Relaxed structures: Ir2Co3Ag

In Ir2Co3Ag, every Co atom was replaced by Fe or Rh. Each began in the structure of Ir2Co3Ag, and the atoms and the lattice relaxed within its symmetry.

Ir2Co3Ag (P3m1), spin-polarized, relaxed in OFR2 (VASP):
{"group": "P3m1", "cell": {"a": 2.655, "c": 12.783}, "sites": [["Ag", "1b", "1/3", "2/3", 0.756], ["Co", "1b", "1/3", "2/3", 0.403], ["Co", "1c", "2/3", "1/3", 0.2558], ["Co", "1c", "2/3", "1/3", 0.9319], ["Ir", "1b", "1/3", "2/3", 0.0914], ["Ir", "1c", "2/3", "1/3", 0.5618]]}

Ir2Co3Ag (P3m1), spin-polarized, relaxed in r2SCAN (GPAW):
{"group": "P3m1", "cell": {"a": 2.671, "c": 12.932}, "sites": [["Ag", "1b", "1/3", "2/3", 0.7556], ["Co", "1b", "1/3", "2/3", 0.4032], ["Co", "1c", "2/3", "1/3", 0.2556], ["Co", "1c", "2/3", "1/3", 0.9327], ["Ir", "1b", "1/3", "2/3", 0.0914], ["Ir", "1c", "2/3", "1/3", 0.5615]]}

Ir2Co3Ag (P3m1), spin-polarized, relaxed in optB88-vdW (SIESTA):
{"group": "P3m1", "cell": {"a": 2.691, "c": 12.881}, "sites": [["Ag", "1b", "1/3", "2/3", 0.7556], ["Co", "1b", "1/3", "2/3", 0.403], ["Co", "1c", "2/3", "1/3", 0.2552], ["Co", "1c", "2/3", "1/3", 0.9328], ["Ir", "1b", "1/3", "2/3", 0.0918], ["Ir", "1c", "2/3", "1/3", 0.5615]]}

Ir2Rh3Ag (P3m1), relaxed in OFR2 (VASP):
{"group": "P3m1", "cell": {"a": 2.719, "c": 13.397}, "sites": [["Ag", "1b", "1/3", "2/3", 0.7512], ["Ir", "1b", "1/3", "2/3", 0.0883], ["Ir", "1c", "2/3", "1/3", 0.5707], ["Rh", "1b", "1/3", "2/3", 0.4115], ["Rh", "1c", "2/3", "1/3", 0.2496], ["Rh", "1c", "2/3", "1/3", 0.9287]]}

Ir2Rh3Ag (P3m1), relaxed in optB88-vdW (SIESTA):
{"group": "P3m1", "cell": {"a": 2.757, "c": 13.58}, "sites": [["Ag", "1b", "1/3", "2/3", 0.751], ["Ir", "1b", "1/3", "2/3", 0.0883], ["Ir", "1c", "2/3", "1/3", 0.5711], ["Rh", "1b", "1/3", "2/3", 0.4116], ["Rh", "1c", "2/3", "1/3", 0.2494], ["Rh", "1c", "2/3", "1/3", 0.9286]]}

Ir2Rh3Ag (P3m1), held on the lattice of Ir2Co3Ag, relaxed in PBEsol (VASP):
{"group": "P3m1", "cell": {"a": 2.651, "c": 12.748}, "sites": [["Ag", "1b", "1/3", "2/3", 0.7513], ["Ir", "1b", "1/3", "2/3", 0.0866], ["Ir", "1c", "2/3", "1/3", 0.5749], ["Rh", "1b", "1/3", "2/3", 0.4128], ["Rh", "1c", "2/3", "1/3", 0.2501], ["Rh", "1c", "2/3", "1/3", 0.9243]]}

Ir2Rh3Ag (P3m1), held on the lattice of Ir2Co3Ag, relaxed in OFR2 (VASP):
{"group": "P3m1", "cell": {"a": 2.655, "c": 12.783}, "sites": [["Ag", "1b", "1/3", "2/3", 0.7514], ["Ir", "1b", "1/3", "2/3", 0.0866], ["Ir", "1c", "2/3", "1/3", 0.5748], ["Rh", "1b", "1/3", "2/3", 0.4127], ["Rh", "1c", "2/3", "1/3", 0.2501], ["Rh", "1c", "2/3", "1/3", 0.9244]]}

Ir2Rh3Ag (P3m1), held on the lattice of Ir2Co3Ag, relaxed in r2SCAN (GPAW):
{"group": "P3m1", "cell": {"a": 2.671, "c": 12.932}, "sites": [["Ag", "1b", "1/3", "2/3", 0.7512], ["Ir", "1b", "1/3", "2/3", 0.0868], ["Ir", "1c", "2/3", "1/3", 0.5741], ["Rh", "1b", "1/3", "2/3", 0.4129], ["Rh", "1c", "2/3", "1/3", 0.2496], ["Rh", "1c", "2/3", "1/3", 0.9253]]}

Ir2Rh3Ag (P3m1), held on the lattice of Ir2Co3Ag, relaxed in optB88-vdW (SIESTA):
{"group": "P3m1", "cell": {"a": 2.691, "c": 12.88}, "sites": [["Ag", "1b", "1/3", "2/3", 0.7513], ["Ir", "1b", "1/3", "2/3", 0.0867], ["Ir", "1c", "2/3", "1/3", 0.5748], ["Rh", "1b", "1/3", "2/3", 0.4127], ["Rh", "1c", "2/3", "1/3", 0.2499], ["Rh", "1c", "2/3", "1/3", 0.9244]]}
